Computed properties of Ru2Nb3N5 (R-3m)

This crystal was modelled from Ti2Nb3N5 (R-3m; itself made from NbN by substitution) by replacing Ti by Ru.

r2SCAN: meta-GGA DFT (our DFT code), gave the structure
PBE: plane-wave DFT (our DFT code), relaxed for itself
PET-OMAD-S: machine-learned potential, relaxed for itself

Computing times, on virtual CPUs of a shared Intel Xeon (Granite Rapids) server
Method | k-points | One run
r2SCAN (our DFT code) | 13×13×13 | 3.2 min on 2 CPUs
r2SCAN (VASP) | 13×13×13 | not given
PBE (our DFT code) | 13×13×13 | 4.7 min on 1 CPU
r2SCAN+D3(BJ)-ATM (our DFT code) | 13×13×13 | 3.6 min on 1 CPU
PET-OMAD-S | n/a | under 1 s on 1 CPU
One run is the wall time to compute the 10-atom cell from scratch, at fixed geometry with those k-points, plus any analysis of its bands, orbitals and charges, which differs between methods.

A machine-learned potential finds that this structure, once disturbed, distorts and gains at least 23 meV per atom. The density of states is a broadened average over interpolated bands, and can be 20% or more from the value at the Fermi level itself.

data_Ru2Nb3N5
_symmetry_space_group_name_H-M 'R-3m'
_symmetry_Int_Tables_number 166
_cell_length_a 3.193
_cell_length_b 3.193
_cell_length_c 35.135
_cell_angle_alpha 90
_cell_angle_beta 90
_cell_angle_gamma 120
loop_
_atom_site_label
_atom_site_fract_x
_atom_site_fract_y
_atom_site_fract_z
N1 0 0 0.0979
N2 0 0 0.5
N3 0 0 0.2996
Ru1 0 0 0.3942
Nb1 0 0 0.1994
Nb2 0 0 0

Property | Method and value
Formation energy (eV/atom) | r2SCAN gives −0.493, PBE gives −0.331, PET-OMAD-S gives −0.555
Volume per atom (Å³) | r2SCAN gives 10.34, PBE gives 10.45, PET-OMAD-S gives 10.09
Bulk modulus (GPa) | PET-OMAD-S gives 278
Density of states at E_F (states/eV per atom) | r2SCAN gives 0.29, PBE gives 0.33

It has no band gap in r2SCAN, and the states at the Fermi level are mainly Nb d and Ru d. In VASP, r2SCAN gives a formation energy of −0.533 eV/atom.

At 0 K, PET-OMAD-S finds no imaginary vibration in a supercell of 40 atoms.